Relaxed structures: Y2CoZn

Films of Y2CoZn with (110) faces were cut to different thicknesses. Each has the bulk's composition, and bare surfaces. The in-plane lattice was held at the bulk's, and all atoms relaxed.

The (110) surface of Y2CoZn (P4/mmm), 4.8 Å film, spin-polarized, relaxed in PBEsol:
8
Lattice="7.01 0 0 0 4.7671 0 0 0 15.3881" pbc="T T F"
Y 1.601 2.384 6.429
Y 5.409 2.384 6.429
Zn 3.505 0 6.794
Co 0 0 6.971
Co 0 2.384 8.417
Zn 3.505 2.384 8.594
Y 1.601 0 8.959
Y 5.409 0 8.959

The (110) surface of Y2CoZn (P4/mmm), 7.2 Å film, spin-polarized, relaxed in PBEsol:
12
Lattice="7.01 0 0 0 4.7671 0 0 0 17.7762" pbc="T T F"
Y 1.601 2.384 6.495
Y 5.409 2.384 6.495
Zn 3.505 0 6.656
Co 0 0 6.818
Y 1.598 0 8.888
Y 5.411 0 8.888
Co 0 2.384 8.888
Zn 3.505 2.384 8.888
Co 0 0 10.958
Zn 3.505 0 11.121
Y 1.601 2.384 11.281
Y 5.409 2.384 11.281

The (110) surface of Y2CoZn (P4/mmm), 9.6 Å film, spin-polarized, relaxed in PBEsol:
16
Lattice="7.01 0 0 0 4.7671 0 0 0 20.1642" pbc="T T F"
Y 1.602 2.384 6.447
Y 5.407 2.384 6.447
Zn 3.505 0 6.7
Co 0 0 6.909
Co 0 2.384 8.663
Zn 3.505 2.384 8.711
Y 1.612 0 8.94
Y 5.398 0 8.94
Y 1.612 2.384 11.224
Y 5.398 2.384 11.224
Co 0 0 11.501
Zn 3.505 0 11.453
Co 0 2.384 13.255
Zn 3.505 2.384 13.464
Y 1.602 0 13.717
Y 5.407 0 13.717
